Relaxed structures: Co2Ga2Ge

In Co2Ga2Ge, one Ga atom in 12 was replaced by Si, Sn or Tl. All runs used one cell of 30 atoms, in which the atoms and the lattice relaxed.

Si substituting for Ga in Co2Ga2Ge (P-3m1), 1 in 12, relaxed in r2SCAN:
{"group": "P31m", "cell": {"a": 6.837, "c": 9.775}, "sites": [["Co", "1a", 0, 0, 0.0793], ["Co", "1a", 0, 0, 0.5674], ["Co", "2b", "1/3", "2/3", 0.0683], ["Co", "2b", "1/3", "2/3", 0.5664], ["Co", "3c", 0, 0.3201, 0.4278], ["Co", "3c", 0, 0.3313, 0.932], ["Ga", "1a", 0, 0, 0.8187], ["Ga", "2b", "1/3", "2/3", 0.3163], ["Ga", "2b", "1/3", "2/3", 0.8162], ["Ga", "3c", 0, 0.3318, 0.6825], ["Ga", "3c", 0, 0.3321, 0.1833], ["Ge", "3c", 0, 0.6615, 0.5003], ["Ge", "3c", 0, 0.6669, 0.0004], ["Si", "1a", 0, 0, 0.3214]]}

Si substituting for Ga in Co2Ga2Ge (P-3m1), 1 in 12, relaxed in PBEsol:
{"group": "P31m", "cell": {"a": 6.823, "c": 9.759}, "sites": [["Co", "1a", 0, 0, 0.0792], ["Co", "1a", 0, 0, 0.5671], ["Co", "2b", "1/3", "2/3", 0.0681], ["Co", "2b", "1/3", "2/3", 0.5664], ["Co", "3c", 0, 0.321, 0.4281], ["Co", "3c", 0, 0.3313, 0.9321], ["Ga", "1a", 0, 0, 0.8186], ["Ga", "2b", "1/3", "2/3", 0.3162], ["Ga", "2b", "1/3", "2/3", 0.8161], ["Ga", "3c", 0, 0.3317, 0.6826], ["Ga", "3c", 0, 0.3324, 0.1833], ["Ge", "3c", 0, 0.6616, 0.5002], ["Ge", "3c", 0, 0.6669, 0.0004], ["Si", "1a", 0, 0, 0.3214]]}

Sn substituting for Ga in Co2Ga2Ge (P-3m1), 1 in 12, relaxed in r2SCAN:
{"group": "P31m", "cell": {"a": 6.873, "c": 9.898}, "sites": [["Co", "1a", 0, 0, 0.0599], ["Co", "1a", 0, 0, 0.5729], ["Co", "2b", "1/3", "2/3", 0.0682], ["Co", "2b", "1/3", "2/3", 0.5696], ["Co", "3c", 0, 0.336, 0.4323], ["Co", "3c", 0, 0.3364, 0.9304], ["Ga", "1a", 0, 0, 0.8156], ["Ga", "2b", "1/3", "2/3", 0.3193], ["Ga", "2b", "1/3", "2/3", 0.8169], ["Ga", "3c", 0, 0.3341, 0.6841], ["Ga", "3c", 0, 0.3519, 0.1798], ["Ge", "3c", 0, 0.6657, 0.5072], ["Ge", "3c", 0, 0.6686, 0.9965], ["Sn", "1a", 0, 0, 0.3123]]}

Sn substituting for Ga in Co2Ga2Ge (P-3m1), 1 in 12, relaxed in PBEsol:
{"group": "P31m", "cell": {"a": 6.856, "c": 9.883}, "sites": [["Co", "1a", 0, 0, 0.0598], ["Co", "1a", 0, 0, 0.5726], ["Co", "2b", "1/3", "2/3", 0.068], ["Co", "2b", "1/3", "2/3", 0.5696], ["Co", "3c", 0, 0.3361, 0.4325], ["Co", "3c", 0, 0.3364, 0.9305], ["Ga", "1a", 0, 0, 0.8156], ["Ga", "2b", "1/3", "2/3", 0.3194], ["Ga", "2b", "1/3", "2/3", 0.8168], ["Ga", "3c", 0, 0.3341, 0.6842], ["Ga", "3c", 0, 0.3518, 0.1798], ["Ge", "3c", 0, 0.6658, 0.5072], ["Ge", "3c", 0, 0.6687, 0.9966], ["Sn", "1a", 0, 0, 0.312]]}

Tl substituting for Ga in Co2Ga2Ge (P-3m1), 1 in 12, relaxed in r2SCAN:
{"group": "P31m", "cell": {"a": 6.882, "c": 9.936}, "sites": [["Co", "1a", 0, 0, 0.0509], ["Co", "1a", 0, 0, 0.5725], ["Co", "2b", "1/3", "2/3", 0.0684], ["Co", "2b", "1/3", "2/3", 0.5715], ["Co", "3c", 0, 0.3377, 0.9302], ["Co", "3c", 0, 0.3434, 0.4356], ["Ga", "1a", 0, 0, 0.8126], ["Ga", "2b", "1/3", "2/3", 0.3204], ["Ga", "2b", "1/3", "2/3", 0.8175], ["Ga", "3c", 0, 0.3357, 0.6847], ["Ga", "3c", 0, 0.3557, 0.1803], ["Ge", "3c", 0, 0.6683, 0.996], ["Ge", "3c", 0, 0.6686, 0.5073], ["Tl", "1a", 0, 0, 0.3062]]}

Tl substituting for Ga in Co2Ga2Ge (P-3m1), 1 in 12, relaxed in PBEsol:
{"group": "P31m", "cell": {"a": 6.864, "c": 9.919}, "sites": [["Co", "1a", 0, 0, 0.0515], ["Co", "1a", 0, 0, 0.5726], ["Co", "2b", "1/3", "2/3", 0.0682], ["Co", "2b", "1/3", "2/3", 0.5712], ["Co", "3c", 0, 0.3377, 0.9303], ["Co", "3c", 0, 0.343, 0.4356], ["Ga", "1a", 0, 0, 0.8128], ["Ga", "2b", "1/3", "2/3", 0.3202], ["Ga", "2b", "1/3", "2/3", 0.8174], ["Ga", "3c", 0, 0.3356, 0.6847], ["Ga", "3c", 0, 0.3545, 0.1804], ["Ge", "3c", 0, 0.6684, 0.9961], ["Ge", "3c", 0, 0.6686, 0.507], ["Tl", "1a", 0, 0, 0.3067]]}
